Crystal record: TaIrCo2 (P4/mmm)

TaIrCo2 was derived from TaRhCo2 (P4/mmm; itself made from TaCo3 by substitution) by replacing Rh by Ir.

How was it computed?
Structure relaxed by PBEsol in our DFT code. Relaxed separately: the machine-learned potential PET-OMat-S, r2SCAN+rVV10 (our DFT code) and revPBE (VASP).

Computing times, on virtual CPUs of a shared Intel Xeon (Granite Rapids) server
Method | k-points | One run
PBEsol (our DFT code) | 10×10×10 | 42 s on 1 CPU
revPBE (VASP) | 10×10×10 | not given
r2SCAN+rVV10 (our DFT code) | 10×10×10 | 94 s on 1 CPU
PET-OMat-S | n/a | under 1 s on 1 CPU
One run is the wall time to compute the 4-atom cell from scratch, at fixed geometry with those k-points, plus any analysis of its bands, orbitals and charges, which differs between methods.

The density of states is a broadened average over interpolated bands, and can be 20% or more from the value at the Fermi level itself. The properties listed below are for a state with no moment on Co. The Fermi velocity is from interpolated bands, which at times puts it 10 to 20% too low.

Where are the atoms?
The crystal is tetragonal (P4/mmm). Its primitive cell in fractional coordinates:
a, b, c = 3.72, 3.72, 3.668 Å; α, β, γ = 90°, 90°, 90°
Co 0.5 0 0.5
Co 0 0.5 0.5
Ir 0.5 0.5 0
Ta 0 0 0

What does the calculation predict?
Property | PBEsol | PET-OMat-S | r2SCAN+rVV10 | revPBE
Formation energy (eV/atom) | −0.416 | −0.402 | −0.311 | −0.381
Volume per atom (Å³) | 12.69 | 13.13 | 12.72 | 13.31
Bulk modulus (GPa) | 298 | 257 | n/a | n/a
Density of states at E_F (states/eV per atom) | 0.79 | n/a | 0.59 | 0.84
Shear modulus (GPa) | 166 | 155 | n/a | n/a
Debye temperature from elasticity (K) | 457 | 443 | n/a | n/a
Highest phonon at Γ (cm⁻¹) | 246 | 235 | 252 | 228
Mean Fermi velocity (10⁵ m/s) | 3.2 | n/a | 3.6 | 3.0

It has no band gap in PBEsol, and the states at the Fermi level are mainly Co d.

What is known of its stability?
At 0 K, PBEsol finds no imaginary vibration at the zone centre.